Relaxed structures: CsMo3Se3

In CsMo3Se3, one Se atom in 12 was replaced by P, Cl or Te. All runs used one cell of 28 atoms, in which the atoms and the lattice relaxed.

CsMo3Se3 (P63/m), relaxed in PBEsol (GPAW):
{"group": "P6_3/m", "cell": {"a": 9.535, "c": 4.471}, "sites": [["Cs", "2d", "1/3", "2/3", 0.75], ["Mo", "6h", 0.0247, 0.171, 0.75], ["Se", "6h", 0.0499, 0.337, 0.25]]}

P substituting for Se in CsMo3Se3 (P63/m), 1 in 12, relaxed in PBEsol (GPAW):
28
Lattice="0 0 8.9381 9.483 0.0647 0 -4.6856 8.2432 0" pbc="T T T"
Se 2.977 0.42 1.113
Se 7.643 2.441 1.113
Se 3.674 5.533 1.106
Mo -3.752 7.051 1.115
Mo 3.296 8.113 1.114
Mo 0.595 1.447 1.154
Cs 0.082 5.461 1.177
Mo 1.508 0.201 3.352
Mo 8.548 1.269 3.352
P 1.073 2.652 3.352
Cs 4.645 2.799 3.352
Se -2.861 5.851 3.352
Mo 4.216 6.897 3.352
Se 1.817 7.882 3.352
Mo 0.595 1.447 5.55
Cs 0.082 5.461 5.526
Se 2.977 0.42 5.591
Se 7.643 2.441 5.59
Se 3.674 5.533 5.598
Mo -3.752 7.051 5.589
Mo 3.296 8.113 5.59
Mo 1.516 0.221 7.821
Mo 8.56 1.284 7.821
Se 1.136 2.794 7.821
Cs 4.743 2.813 7.821
Se -2.829 5.89 7.821
Mo 4.232 6.921 7.821
Se 1.829 7.904 7.821

Cl substituting for Se in CsMo3Se3 (P63/m), 1 in 12, relaxed in PBEsol (GPAW):
28
Lattice="0 0 8.9343 9.5439 -0.034 0 -4.8014 8.2536 0" pbc="T T T"
Se 2.976 0.426 1.133
Mo 0.579 1.402 1.095
Se 7.713 2.35 1.136
Se 3.605 5.433 1.105
Cs -0.043 5.539 1.081
Mo -3.87 7.038 1.118
Mo 3.227 8.016 1.121
Mo 1.508 0.162 3.35
Mo 8.596 1.141 3.35
Cl 1.092 2.698 3.35
Cs 4.801 2.722 3.35
Se -2.958 5.873 3.35
Mo 4.155 6.79 3.35
Se 1.764 7.797 3.35
Se 2.976 0.426 5.567
Mo 0.579 1.402 5.606
Se 7.713 2.35 5.565
Se 3.605 5.433 5.596
Cs -0.043 5.539 5.619
Mo -3.87 7.038 5.583
Mo 3.227 8.016 5.58
Mo 1.521 0.215 7.817
Mo 8.618 1.191 7.817
Cs 4.792 2.733 7.817
Se 1.142 2.797 7.817
Se -2.938 5.899 7.817
Mo 4.16 6.811 7.817
Se 1.769 7.838 7.817

Te substituting for Se in CsMo3Se3 (P63/m), 1 in 12, relaxed in PBEsol (GPAW):
28
Lattice="0 0 8.959 9.6246 -0.0623 0 -4.8664 8.3083 0" pbc="T T T"
Cs -0.097 5.578 1.045
Se 2.969 0.397 1.118
Mo 0.575 1.399 1.103
Se 7.774 2.293 1.116
Se 3.621 5.452 1.123
Mo -3.939 7.087 1.121
Mo 3.242 8.03 1.122
Mo 1.516 0.195 3.36
Mo 8.688 1.139 3.36
Cs 4.92 2.698 3.36
Te 1.221 2.976 3.36
Se -3.013 5.935 3.36
Mo 4.179 6.826 3.36
Se 1.783 7.818 3.36
Se 2.969 0.397 5.602
Mo 0.575 1.399 5.616
Se 7.774 2.293 5.603
Se 3.621 5.452 5.596
Mo -3.939 7.087 5.599
Mo 3.242 8.03 5.598
Cs -0.097 5.578 5.674
Mo 1.508 0.188 7.839
Mo 8.685 1.134 7.839
Cs 4.798 2.713 7.839
Se 1.127 2.772 7.839
Se -3.034 5.921 7.839
Mo 4.171 6.822 7.839
Se 1.777 7.835 7.839
